Tetragonal SrCa5Zn4 from first principles

The starting structure is a calculated one from the Alexandria database (agm006043573).

How was it computed?
r2SCAN: meta-GGA DFT (our DFT code), gave the structure
HSE06: hybrid DFT (our DFT code), at the r2SCAN geometry
PBEsol: plane-wave DFT (our DFT code), relaxed for itself
PET-OMat-S: machine-learned potential, relaxed for itself

Computing times, on virtual CPUs of a shared AMD EPYC server
Method | k-points | One run
r2SCAN (our DFT code) | 9×9×2 | 77 s on 1 CPU
r2SCAN (VASP) | 9×9×2 | not given
PBEsol (our DFT code) | 9×9×2 | 44 s on 1 CPU
r2SCAN+rVV10 (our DFT code) | 9×9×2 | 48 s on 1 CPU
HSE06 (our DFT code) | 9×9×2 | 41 s on 8 CPUs
PET-OMat-S | n/a | under 1 s on 1 CPU
One run is the wall time to compute the 10-atom cell from scratch, at fixed geometry with those k-points, plus any analysis of its bands, orbitals and charges, which differs between methods.

HSE06 tends to make a metal's bands too wide and its moments too large, so a GGA is often nearer to measurement. The density of states is a broadened average over interpolated bands, and can be 20% or more from the value at the Fermi level itself.

Where are the atoms?
The crystal is tetragonal (P4/mmm). Its primitive cell in JSON:
{"lattice_angstrom": [[3.7114, 0.0, 0.0], [0.0, 3.7114, 0.0], [0.0, 0.0, 20.9115]], "species": ["Ca", "Ca", "Ca", "Ca", "Ca", "Zn", "Zn", "Zn", "Zn", "Sr"], "fractional": [[0.5, 0.5, 0.5], [0.5, 0.5, 0.157], [0.5, 0.5, 0.843], [0.5, 0.5, 0.3276], [0.5, 0.5, 0.6724], [0.0, 0.0, 0.2405], [0.0, 0.0, 0.7595], [0.0, 0.0, 0.415], [0.0, 0.0, 0.585], [0.0, 0.0, 0.0]]}

What is known of its stability?
At 0 K, PBEsol finds no imaginary vibration at the zone centre.

What does the calculation predict?
Property | r2SCAN | HSE06 | PBEsol | PET-OMat-S
Formation energy (eV/atom) | −0.170 | n/a | −0.155 | −0.186
Volume per atom (Å³) | 28.80 | n/a | 27.57 | 29.35
Bulk modulus (GPa) | n/a | n/a | 28 | 24
Density of states at E_F (states/eV per atom) | 0.78 | 0.69 | 0.80 | n/a
Highest phonon at Γ (cm⁻¹) | n/a | n/a | 180 | 167

It has no band gap in r2SCAN. It has none in HSE06 either.